Relaxed structures: Cs2SiAs2

The amount of Sn in Cs2SiAs2 was varied, by putting it in place of one As atom in cells of 20 and 10 atoms. In each cell the atoms and the lattice relaxed.

Sn substituting for As in Cs2SiAs2 (Ibam), 12.5% Sn, spin-polarized, relaxed in PBEsol (GPAW):
20
Lattice="3.6621 7.2207 -3.2476 -3.9327 7.3662 3.2541 7.5937 -0.1397 6.5" pbc="T T T"
Cs 2.358 5.169 -0.126
As 1.01 8.677 -0.046
Cs 4.913 9.13 -0.009
Cs 0.993 12.488 0.003
Si 7.442 7.165 1.649
Si -0.131 7.332 1.577
Sn 1.203 5.786 3.242
As 6.243 8.499 3.243
Cs 2.343 9.459 3.233
As 4.993 1.248 3.298
Cs 5.045 4.953 3.258
As 8.631 5.854 3.267
As -1.281 8.634 3.262
As 2.336 13.199 3.281
Si 7.421 7.191 4.861
Si -0.114 7.308 4.928
Cs 6.285 2.075 6.515
As 6.226 5.885 6.483
Cs 4.929 9.27 6.516
Cs 2.385 5.152 6.63

Sn substituting for As in Cs2SiAs2 (Ibam), 25% Sn, spin-polarized, relaxed in PBEsol (GPAW):
10
Lattice="0 0 -6.5942 -7.6385 0.2707 0 -4.0758 7.495 -3.2971" pbc="T T T"
As -4.996 1.478 -6.594
Cs -1.352 2.342 -6.594
Cs -5.344 5.467 -6.594
As -9.13 6.371 -6.594
Si -3.832 0.18 -4.912
As -2.657 1.502 -3.297
Cs -6.384 2.175 -3.297
Cs -10.374 5.509 -3.297
Sn -6.595 6.131 -3.297
Si -3.832 0.18 -1.682
